Relaxed structures: In3Ga5As8

One point defect at a time was put into In3Ga5As8: As vacancy (site 3 of 8); As vacancy (site 6 of 8). The perfect cell has 48 atoms. Its lattice was held, and the atoms relaxed.

A neutral As vacancy (site 3 of 8) in In3Ga5As8 (R3m), 48-atom cell, relaxed in r2SCAN (doubtful: the cells may differ in a second way, such as a distortion that only some of them made, so their differences needn't come from the stated change):
47
Lattice="6.1857 3.5713 0 6.1857 -3.5713 0 2.0619 -1.1904 -27.0352" pbc="T T T"
Ga 2.115 -1.16 -26.981
Ga 6.245 -1.171 -26.977
Ga 10.357 -1.149 -26.977
As 2.127 -1.153 -24.523
As 6.288 -1.176 -24.517
As 10.373 -1.106 -24.517
In 6.229 1.217 -23.55
In 8.368 -2.358 -23.471
In 4.203 -2.286 -23.466
As 6.301 1.261 -20.905
As 8.466 -2.328 -20.808
As 4.275 -2.209 -20.801
Ga 6.346 -3.5 -20.192
Ga 8.385 0.107 -20.192
Ga 4.39 0.166 -19.645
As 8.228 -0.075 -17.763
As 12.302 0.01 -17.762
Ga 10.293 -1.465 -17.29
Ga 5.953 -1.083 -17.272
Ga 7.775 2.101 -16.78
As 10.236 -1.314 -14.759
As 6.052 -1.207 -14.747
As 8.156 2.32 -14.446
In 8.137 -2.347 -13.655
In 10.289 1.06 -13.659
In 6.021 1.09 -13.545
As 8.194 -2.4 -10.976
As 10.27 1.144 -10.979
As 6.134 1.156 -10.911
Ga 4.067 -0.039 -10.163
Ga 8.216 -0.036 -10.15
Ga 12.328 -0.018 -10.15
As 4.094 -0.023 -7.684
As 8.227 -0.014 -7.677
As 12.351 -0.016 -7.677
Ga 6.167 -1.205 -6.885
Ga 10.29 -1.208 -6.887
Ga 8.228 2.367 -6.875
As 2.069 -1.186 -4.417
As 6.195 -1.189 -4.424
As 10.316 -1.191 -4.427
In 4.136 -2.379 -3.407
In 8.26 -2.374 -3.393
In 6.195 1.194 -3.404
As 4.173 -2.357 -0.75
As 8.3 -2.35 -0.73
As 6.232 1.22 -0.748

A neutral As vacancy (site 3 of 8) in In3Ga5As8 (R3m), 48-atom cell, relaxed in PBEsol (doubtful: the cells may differ in a second way, such as a distortion that only some of them made, so their differences needn't come from the stated change):
47
Lattice="6.1727 3.5638 0.0001 6.1728 -3.5639 0.0001 2.0571 -1.1882 -26.9644" pbc="T T T"
Ga 2.106 -1.157 -26.908
Ga 6.228 -1.169 -26.904
Ga 10.332 -1.144 -26.902
As 6.279 -1.175 -24.443
As 2.12 -1.149 -24.449
As 10.35 -1.094 -24.441
In 6.21 1.214 -23.477
In 8.355 -2.354 -23.393
In 4.193 -2.271 -23.385
As 6.29 1.262 -20.839
As 8.466 -2.318 -20.739
As 4.277 -2.188 -20.73
Ga 6.345 -3.485 -20.132
Ga 8.378 0.117 -20.13
Ga 4.387 0.172 -19.569
As 8.207 -0.094 -17.705
As 12.262 0.017 -17.706
Ga 10.278 -1.508 -17.273
Ga 5.902 -1.052 -17.256
Ga 7.768 2.101 -16.736
As 10.214 -1.313 -14.747
As 6.039 -1.207 -14.735
As 8.137 2.312 -14.394
In 8.123 -2.336 -13.63
In 10.275 1.054 -13.633
In 5.998 1.079 -13.517
As 8.177 -2.395 -10.958
As 10.252 1.137 -10.962
As 6.123 1.151 -10.89
Ga 4.059 -0.043 -10.151
Ga 8.2 -0.038 -10.134
Ga 12.304 -0.02 -10.134
As 4.085 -0.027 -7.67
As 8.209 -0.016 -7.661
As 12.325 -0.02 -7.661
Ga 6.153 -1.205 -6.873
Ga 10.267 -1.209 -6.875
Ga 8.21 2.359 -6.86
As 2.063 -1.184 -4.402
As 6.182 -1.188 -4.411
As 10.293 -1.191 -4.415
In 4.126 -2.376 -3.395
In 8.241 -2.37 -3.376
In 6.179 1.19 -3.39
As 4.162 -2.352 -0.745
As 8.28 -2.343 -0.72
As 6.215 1.218 -0.742

A neutral As vacancy (site 6 of 8) in In3Ga5As8 (R3m), 48-atom cell, relaxed in r2SCAN (doubtful: the cells may differ in a second way, such as a distortion that only some of them made, so their differences needn't come from the stated change):
47
Lattice="6.1857 3.5713 0 6.1857 -3.5713 0 2.0619 -1.1904 -27.0352" pbc="T T T"
As 6.189 -1.246 -24.629
As 10.308 -1.227 -24.62
As 8.248 2.341 -24.619
In 8.25 -2.417 -23.6
In 6.184 1.148 -23.617
In 10.309 1.157 -23.598
As 6.175 1.215 -20.959
As 4.114 -2.351 -20.944
As 8.239 -2.354 -20.949
Ga 6.176 -3.541 -20.16
Ga 8.234 0.033 -20.158
Ga 4.114 0.038 -20.149
As 6.174 -3.505 -17.689
As 4.106 0.079 -17.674
As 8.226 0.067 -17.688
Ga 2.049 -1.122 -16.895
Ga 6.161 -1.121 -16.897
Ga 10.292 -1.095 -16.885
As 2.038 -1.095 -14.438
As 6.159 -1.09 -14.439
As 10.287 -1.013 -14.424
In 8.249 -2.273 -13.471
In 6.132 1.299 -13.455
In 4.099 -2.204 -13.329
As 8.223 -2.188 -10.827
As 6.104 1.381 -10.811
As 4.075 -2.083 -10.646
Ga 6.165 -3.37 -10.091
Ga 8.17 0.188 -10.1
Ga 4.05 0.371 -9.688
As 12.359 -0.146 -7.663
As 8.27 -0.034 -7.662
Ga 10.27 -1.632 -7.343
Ga 8.276 2.333 -6.899
Ga 6.638 -1.541 -6.686
As 10.321 -1.433 -4.744
As 8.28 2.249 -4.458
As 6.215 -1.342 -4.354
In 10.303 0.911 -3.568
In 6.155 1.107 -3.491
In 8.363 -2.521 -3.428
As 10.316 1.076 -0.882
As 2.077 1.105 -0.795
As 6.186 1.108 -0.832
Ga 4.136 -0.103 -0.053
Ga 8.259 -0.072 -0.04
Ga 6.18 3.486 -0.039

A neutral As vacancy (site 6 of 8) in In3Ga5As8 (R3m), 48-atom cell, relaxed in PBEsol (doubtful: the cells may differ in a second way, such as a distortion that only some of them made, so their differences needn't come from the stated change):
47
Lattice="6.1727 3.5638 0.0001 6.1728 -3.5639 0.0001 2.0571 -1.1882 -26.9644" pbc="T T T"
As 6.179 -1.24 -24.569
As 10.287 -1.219 -24.558
As 8.234 2.342 -24.557
In 6.172 1.148 -23.559
In 8.234 -2.408 -23.537
In 10.29 1.159 -23.536
As 4.105 -2.345 -20.891
As 8.221 -2.349 -20.895
As 6.161 1.212 -20.909
Ga 6.162 -3.535 -20.111
Ga 4.105 0.038 -20.098
Ga 8.216 0.033 -20.109
As 6.159 -3.5 -17.641
As 4.094 0.079 -17.623
As 8.206 0.065 -17.64
Ga 6.145 -1.121 -16.851
Ga 2.041 -1.123 -16.848
Ga 10.268 -1.094 -16.837
As 2.026 -1.1 -14.391
As 6.142 -1.092 -14.394
As 10.261 -1.009 -14.377
In 8.229 -2.274 -13.43
In 6.11 1.29 -13.409
In 4.086 -2.198 -13.282
As 8.197 -2.19 -10.793
As 6.073 1.37 -10.771
As 4.055 -2.083 -10.61
Ga 6.141 -3.367 -10.058
Ga 8.141 0.184 -10.07
Ga 4.024 0.348 -9.657
As 12.325 -0.163 -7.634
As 8.276 -0.034 -7.636
Ga 10.241 -1.679 -7.334
Ga 8.276 2.345 -6.894
Ga 6.629 -1.537 -6.666
As 10.306 -1.419 -4.755
As 8.275 2.258 -4.454
As 6.211 -1.33 -4.33
In 10.288 0.913 -3.561
In 6.144 1.122 -3.489
In 8.364 -2.504 -3.418
As 10.298 1.076 -0.886
As 2.077 1.108 -0.794
As 6.179 1.113 -0.838
Ga 4.133 -0.1 -0.065
Ga 8.245 -0.066 -0.049
Ga 6.171 3.483 -0.047
